Relaxed structures: WReS4

Hydrostatic pressure was applied to WReS4. The atoms and the lattice relaxed at each pressure.

WReS4 (P-6m2), at 1 GPa, spin-polarized, relaxed in rev-vdW-DF2 (VASP):
{"group": "P-6m2", "cell": {"a": 3.164, "c": 12.064}, "sites": [["Re", "1c", "1/3", "2/3", 0], ["S", "2h", "1/3", "2/3", 0.369], ["S", "2i", "2/3", "1/3", 0.1293], ["W", "1f", "2/3", "1/3", 0.5]]}
